Relaxed structures: SnSi2

The amount of As in SnSi2 was varied, by putting it in place of one Sn atom (next to 1 Si and 3 Sn) in cells of 36, 24 and 12 atoms. In each cell the atoms and the lattice relaxed.

SnSi2 (C2/m), relaxed in r2SCAN+SOC:
{"group": "C2/m", "cell": {"a": 17.796, "b": 4.019, "c": 8.325, "beta": 103.07}, "sites": [["Si", "4i", 0.0472, 0.5, 0.4198], ["Si", "4i", 0.1236, 0, 0.4505], ["Si", "4i", 0.2062, 0, 0.262], ["Si", "4i", 0.2181, 0, 0.7021], ["Sn", "4i", 0.0378, 0.5, 0.8741], ["Sn", "4i", 0.1463, 0, 0.9425]]}

As substituting for Sn (next to 1 Si and 3 Sn) in SnSi2 (C2/m), 8.33% As, relaxed in r2SCAN:
36
Lattice="-1.8603 -4.0878 8.0065 -8.7913 6.1335 0.0114 -8.7906 -6.1326 0.0098" pbc="T T T"
Sn -11.414 -2.045 0.472
Sn -2.672 -0.008 0.472
Sn -11.408 2.054 0.46
Sn -9.657 0.003 0.945
Sn -9.71 4.109 1.014
Sn -9.749 -4.11 1.075
Si -5.635 -2.015 2.102
Si -14.414 -0.011 2.122
Si -5.646 2.028 2.095
Si -13.173 -2.058 2.384
Si -4.388 0.016 2.407
Si -13.193 2.045 2.354
Si -8.695 0.004 3.334
Si -8.721 -4.093 3.424
Si -17.518 -2.04 3.39
Si -7.466 -6.137 3.606
Si -7.466 -2.048 3.606
Si -7.465 2.054 3.614
Si -11.966 -2.049 4.443
Si -11.982 2.056 4.388
Si -11.962 -6.137 4.468
Si -10.719 0.01 4.582
Si -1.921 -2.051 4.654
Si -10.668 -4.09 4.775
Si -6.263 -6.107 5.629
Si -15.032 -4.085 5.645
Si -6.261 -2.072 5.63
Si -13.831 -6.145 5.936
Si -5.009 -4.089 5.908
Si -13.825 -2.029 5.926
As -9.712 -4.089 7.017
Sn -9.752 0.017 6.964
Sn -9.761 -8.192 7.051
Sn -8.064 -6.096 7.527
Sn -8.073 -2.073 7.516
Sn -16.771 -4.095 7.562

As substituting for Sn (next to 1 Si and 3 Sn) in SnSi2 (C2/m), 8.33% As, relaxed in PBEsol:
36
Lattice="-1.8554 -4.07 7.9839 -8.7526 6.106 0.0145 -8.754 -6.108 0.0119" pbc="T T T"
Sn -11.397 -2.034 0.464
Sn -2.704 -0.013 0.463
Sn -11.386 2.043 0.455
Sn -9.613 0 0.942
Sn -9.67 4.095 1.011
Sn -9.723 -4.1 1.078
Si -5.619 -2.006 2.109
Si -14.355 -0.016 2.137
Si -5.63 2.021 2.101
Si -13.123 -2.055 2.399
Si -4.38 0.017 2.425
Si -13.146 2.037 2.363
Si -8.658 0.003 3.329
Si -8.69 -4.077 3.42
Si -17.448 -2.033 3.388
Si -7.451 -6.112 3.594
Si -7.45 -2.043 3.596
Si -7.447 2.047 3.605
Si -11.899 -2.045 4.437
Si -11.918 2.048 4.376
Si -11.896 -6.11 4.464
Si -1.91 -2.043 4.647
Si -10.674 0.009 4.564
Si -10.62 -4.075 4.772
Si -6.234 -6.082 5.6
Si -14.959 -4.068 5.615
Si -6.23 -2.065 5.6
Si -13.77 -6.122 5.905
Si -4.982 -4.073 5.876
Si -13.761 -2.019 5.899
Sn -9.706 0.028 6.94
Sn -9.718 -8.167 7.043
As -9.66 -4.071 7.004
Sn -8.009 -6.075 7.513
Sn -8.018 -2.057 7.5
Sn -16.662 -4.08 7.554

As substituting for Sn (next to 1 Si and 3 Sn) in SnSi2 (C2/m), 12.5% As, relaxed in r2SCAN:
24
Lattice="0.0041 8.1264 0.0068 -1.8706 0.006 8.0459 8.7662 -2.0269 -0.029" pbc="T T T"
Sn 6.146 2.058 0.446
Sn 6.134 6.077 0.445
Sn 7.825 -0.002 1.006
Sn 7.926 4.073 0.957
Si 3.156 -0.022 2.092
Si 3.112 4.094 2.083
Si 4.374 2.067 2.342
Si 4.414 6.067 2.39
Si 0.051 2.034 3.386
Si 0.083 6.099 3.398
Si 1.329 0.006 3.612
Si 1.314 4.064 3.615
Si 5.56 2.053 4.42
Si 5.611 6.086 4.436
Si 6.831 0.013 4.635
Si 6.901 4.062 4.704
Si 2.513 -0.017 5.643
Si 2.505 4.095 5.642
Si 3.722 2.043 5.947
Si 3.774 6.098 5.93
Sn -0.998 2.037 7.039
As -0.941 6.104 7.023
Sn 0.732 -0.035 7.549
Sn 0.722 4.111 7.544

As substituting for Sn (next to 1 Si and 3 Sn) in SnSi2 (C2/m), 12.5% As, relaxed in PBEsol:
24
Lattice="0.0039 7.9383 0.0107 -1.8797 0.0098 8.0727 8.8313 -1.9802 -0.0249" pbc="T T T"
Sn 6.138 2.023 0.447
Sn 6.061 5.907 0.429
Sn 7.905 -0.041 0.985
Sn 8.023 4.002 0.971
Si 3.152 -0.015 2.12
Si 3.117 4 2.112
Si 4.402 2.014 2.389
Si 4.435 5.938 2.458
Si 0.024 1.984 3.384
Si 0.064 5.963 3.428
Si 1.335 0.015 3.632
Si 1.314 3.964 3.621
Si 5.611 2.008 4.441
Si 5.673 5.949 4.46
Si 6.906 0.02 4.671
Si 6.963 3.965 4.73
Si 2.538 -0.009 5.643
Si 2.52 3.997 5.63
Si 3.824 5.955 5.915
Si 3.776 2.001 5.953
As -0.955 5.971 7.038
Sn -0.961 2.001 7.064
Sn 0.802 -0.051 7.591
Sn 0.797 4.051 7.589

As substituting for Sn (next to 1 Si and 3 Sn) in SnSi2 (C2/m), 25% As, relaxed in r2SCAN:
12
Lattice="0 4.0452 0 1.8634 0 -8.0239 -8.6876 -2.0226 0.0378" pbc="T T T"
Sn -0.727 0 -7.559
Sn 1.015 2.023 -7.03
Si -3.731 2.023 -5.908
Si -2.47 0 -5.637
Si -6.761 0 -4.594
Si -5.529 2.023 -4.389
Si -1.291 0 -3.56
Si -0.022 2.023 -3.322
Si -4.356 2.023 -2.376
Si -3.137 0 -2.068
As -7.798 0 -0.999
Sn -6.138 2.023 -0.474

As substituting for Sn (next to 1 Si and 3 Sn) in SnSi2 (C2/m), 25% As, relaxed in PBEsol:
12
Lattice="0 3.9101 0 1.8792 0 -8.0658 -8.8269 -1.9551 0.0227" pbc="T T T"
Sn -0.871 0 -7.622
Sn 1.054 1.955 -7.098
Si -3.826 1.955 -5.925
Si -2.523 0 -5.609
Si -6.922 0 -4.643
Si -5.632 1.955 -4.43
Si -1.303 0 -3.576
Si 0.001 1.955 -3.309
Si -4.44 1.955 -2.433
Si -3.163 0 -2.122
As -7.903 0 -1.024
Sn -6.158 1.955 -0.466

As substituting for Sn (next to 1 Si and 3 Sn) in SnSi2 (C2/m), 25% As, relaxed in r2SCAN+SOC:
12
Lattice="0 4.044 0 1.8633 0 -8.0222 -8.6883 -2.022 0.0375" pbc="T T T"
Sn -0.728 0 -7.558
Sn 1.014 2.022 -7.029
Si -3.731 2.022 -5.908
Si -2.469 0 -5.636
Si -6.762 0 -4.594
Si -5.53 2.022 -4.389
Si -1.291 0 -3.559
Si -0.022 2.022 -3.321
Si -4.357 2.022 -2.375
Si -3.137 0 -2.068
As -7.799 0 -0.998
Sn -6.139 2.022 -0.474
